Computed properties of Zr3Co2Ga3 (P-62m)

Zr3Co2Ga3 was built from Zr3Co2In3 (P-62m) by replacing In by Ga.

How was it computed?
Structure relaxed by r2SCAN in the program VASP. Relaxed separately: PBEsol (VASP) and the machine-learned potential PET-OMat-S.

Computing times, on virtual CPUs of a shared Intel Xeon server
Method | k-points | One run
r2SCAN (VASP) | 6×6×11 | not given
PBEsol (VASP) | 6×6×11 | not given
TASK (VASP) | 6×6×11 | not given
PET-OMat-S | n/a | under 1 s on 1 CPU
PBEsol+DMFT (w2dynamics) | 12×6×6 | 5.6 min on 8 CPUs
One run is the wall time to compute the 8-atom cell from scratch, at fixed geometry with those k-points, plus any analysis of its bands, orbitals and charges, which differs between methods. DMFT's k-points and times are for primitive cells, which can have fewer atoms, and one run covers its bands and all the iterations of its loop.

The properties listed below are for a state with no moment on Co. The density of states is a broadened average over interpolated bands, and can be 20% or more from the value at the Fermi level itself.

Where are the atoms?
The crystal is hexagonal (P-62m). Its primitive cell in POSCAR format:
Zr3Co2Ga3
1.0
6.8303 0 0
-3.4151 5.9152 0
0 0 3.2915
Co Zr Ga
2 3 3
Direct
0.6667 0.3333 0.5
0.3333 0.6667 0.5
0 0.5793 0
0.5793 0 0
0.4207 0.4207 0
0 0.2345 0.5
0.2345 0 0.5
0.7655 0.7655 0.5

What is known of its stability?
At 0 K, PET-OMat-S finds no imaginary vibration in a supercell of 16 atoms.

What does the calculation predict?
Method | Formation energy (eV/atom) | Volume per atom (Å³) | Bulk modulus (GPa) | Density of states at E_F (states/eV per atom)
r2SCAN | −0.506 | 16.62 | n/a | 0.53
PBEsol | −0.566 | 16.28 | n/a | 0.58
PET-OMat-S | −0.521 | 16.92 | 121 | n/a

It has no band gap in r2SCAN, and the states at the Fermi level are mainly Co d and Zr d. Dynamical mean-field theory (PBEsol+DMFT in w2dynamics; U = 7.3 eV and J = 0.88 eV on Co d) describes the paramagnet at 600 K. Such results depend on U and J. The paramagnet is a Fermi liquid. It has a mass enhancement of 1.1 and no large unscreened d moment.